Relaxed structures: LiGdOS

The amount of Zn in strained LiGdOS was varied, by putting it in place of one Li atom in cells of 32 and 16 atoms. In each cell the atoms and the lattice normal to the strained plane relaxed.

LiGdOS (P4/nmm), under -0.5% of biaxial strain in the (001) plane (on the ordered crystal's own axes), spin-polarized, relaxed in PBE (VASP):
{"group": "P4/nmm", "origin": 2, "cell": {"a": 3.86, "c": 8.653}, "sites": [["Gd", "2c", 0.25, 0.25, 0.8632], ["Li", "2b", 0.25, 0.75, 0.5], ["O", "2a", 0.25, 0.75, 0], ["S", "2c", 0.25, 0.25, 0.3303]]}

Zn substituting for Li in LiGdOS (P4/nmm), under -0.5% of biaxial strain in the (001) plane (on the ordered crystal's own axes), 25% Zn, spin-polarized, relaxed in PBE (VASP):
{"group": "I-42m", "cell": {"a": 5.459, "c": 17.61}, "sites": [["Gd", "8i", 0.2497, 0.2497, 0.817], ["Li", "2b", 0, 0, 0.5], ["Li", "4c", 0, 0.5, 0], ["O", "4d", 0, 0.5, 0.25], ["O", "4e", 0, 0, 0.2502], ["S", "8i", 0.2481, 0.2481, 0.5836], ["Zn", "2a", 0, 0, 0]]}
